Relaxed structures: Al7P2As3Sb2

In Al7P2As3Sb2, every As atom was replaced by N or Bi. Each began in the structure of Al7P2As3Sb2, and the atoms and the lattice relaxed within its symmetry.

Al7P2As3Sb2 (R3m), relaxed in LDA (CP2K):
{"group": "R3m", "cell": {"a": 4.033, "c": 69.33}, "sites": [["Al", "3a", 0, 0, 0.1433], ["Al", "3a", 0, 0, 0.2805], ["Al", "3a", 0, 0, 0.4301], ["Al", "3a", 0, 0, 0.5699], ["Al", "3a", 0, 0, 0.7193], ["Al", "3a", 0, 0, 0.8566], ["Al", "3a", 0, 0, 0.9999], ["As", "3a", 0, 0, 0.1082], ["As", "3a", 0, 0, 0.5346], ["As", "3a", 0, 0, 0.8214], ["P", "3a", 0, 0, 0.2466], ["P", "3a", 0, 0, 0.3961], ["Sb", "3a", 0, 0, 0.6814], ["Sb", "3a", 0, 0, 0.9621]]}

Al7P2N3Sb2 (R3m), unstable to distortion according to a learned potential, relaxed in PBEsol (our DFT code):
{"group": "R3m", "cell": {"a": 3.201, "c": 77.613}, "sites": [["Al", "3a", 0, 0, 0.0028], ["Al", "3a", 0, 0, 0.1539], ["Al", "3a", 0, 0, 0.2666], ["Al", "3a", 0, 0, 0.4554], ["Al", "3a", 0, 0, 0.5515], ["Al", "3a", 0, 0, 0.7382], ["Al", "3a", 0, 0, 0.8527], ["N", "3a", 0, 0, 0.1784], ["N", "3a", 0, 0, 0.4798], ["N", "3a", 0, 0, 0.8773], ["P", "3a", 0, 0, 0.5819], ["P", "3a", 0, 0, 0.7712], ["Sb", "3a", 0, 0, 0.0389], ["Sb", "3a", 0, 0, 0.3013]]}

Al7P2N3Sb2 (R3m), unstable to distortion according to a learned potential, relaxed in HSE06 (our DFT code):
{"group": "R3m", "cell": {"a": 3.23, "c": 78.232}, "sites": [["Al", "3a", 0, 0, 0.1473], ["Al", "3a", 0, 0, 0.2605], ["Al", "3a", 0, 0, 0.4489], ["Al", "3a", 0, 0, 0.5439], ["Al", "3a", 0, 0, 0.7358], ["Al", "3a", 0, 0, 0.8457], ["Al", "3a", 0, 0, 0.9957], ["N", "3a", 0, 0, 0.1231], ["N", "3a", 0, 0, 0.5197], ["N", "3a", 0, 0, 0.8215], ["P", "3a", 0, 0, 0.2272], ["P", "3a", 0, 0, 0.419], ["Sb", "3a", 0, 0, 0.7019], ["Sb", "3a", 0, 0, 0.9598]]}

Al7P2Bi3Sb2 (R3m), relaxed in PBEsol (our DFT code):
{"group": "R3m", "cell": {"a": 4.266, "c": 73.518}, "sites": [["Al", "3a", 0, 0, 0.0001], ["Al", "3a", 0, 0, 0.1411], ["Al", "3a", 0, 0, 0.2845], ["Al", "3a", 0, 0, 0.4229], ["Al", "3a", 0, 0, 0.5773], ["Al", "3a", 0, 0, 0.7157], ["Al", "3a", 0, 0, 0.8592], ["Bi", "3a", 0, 0, 0.1782], ["Bi", "3a", 0, 0, 0.4602], ["Bi", "3a", 0, 0, 0.8962], ["P", "3a", 0, 0, 0.6095], ["P", "3a", 0, 0, 0.7481], ["Sb", "3a", 0, 0, 0.0362], ["Sb", "3a", 0, 0, 0.3207]]}

Al7P2Bi3Sb2 (R3m), relaxed in r2SCAN+rVV10 (VASP):
{"group": "R3m", "cell": {"a": 4.272, "c": 73.645}, "sites": [["Al", "3a", 0, 0, 0.0001], ["Al", "3a", 0, 0, 0.1411], ["Al", "3a", 0, 0, 0.2845], ["Al", "3a", 0, 0, 0.4231], ["Al", "3a", 0, 0, 0.5772], ["Al", "3a", 0, 0, 0.7158], ["Al", "3a", 0, 0, 0.8591], ["Bi", "3a", 0, 0, 0.1782], ["Bi", "3a", 0, 0, 0.4603], ["Bi", "3a", 0, 0, 0.8962], ["P", "3a", 0, 0, 0.6093], ["P", "3a", 0, 0, 0.748], ["Sb", "3a", 0, 0, 0.0363], ["Sb", "3a", 0, 0, 0.3208]]}

Al7P2Bi3Sb2 (R3m), relaxed in HSE06 (our DFT code):
{"group": "R3m", "cell": {"a": 4.271, "c": 73.543}, "sites": [["Al", "3a", 0, 0, 0.0001], ["Al", "3a", 0, 0, 0.1412], ["Al", "3a", 0, 0, 0.2845], ["Al", "3a", 0, 0, 0.4234], ["Al", "3a", 0, 0, 0.5768], ["Al", "3a", 0, 0, 0.7158], ["Al", "3a", 0, 0, 0.859], ["Bi", "3a", 0, 0, 0.1783], ["Bi", "3a", 0, 0, 0.4606], ["Bi", "3a", 0, 0, 0.8961], ["P", "3a", 0, 0, 0.6091], ["P", "3a", 0, 0, 0.7481], ["Sb", "3a", 0, 0, 0.0363], ["Sb", "3a", 0, 0, 0.3207]]}

Al7P2Bi3Sb2 (R3m), relaxed in LDA (CP2K):
{"group": "R3m", "cell": {"a": 4.227, "c": 72.686}, "sites": [["Al", "3a", 0, 0, 0.0001], ["Al", "3a", 0, 0, 0.1412], ["Al", "3a", 0, 0, 0.2844], ["Al", "3a", 0, 0, 0.4234], ["Al", "3a", 0, 0, 0.5767], ["Al", "3a", 0, 0, 0.7158], ["Al", "3a", 0, 0, 0.859], ["Bi", "3a", 0, 0, 0.1783], ["Bi", "3a", 0, 0, 0.4607], ["Bi", "3a", 0, 0, 0.896], ["P", "3a", 0, 0, 0.6091], ["P", "3a", 0, 0, 0.7482], ["Sb", "3a", 0, 0, 0.0363], ["Sb", "3a", 0, 0, 0.3207]]}
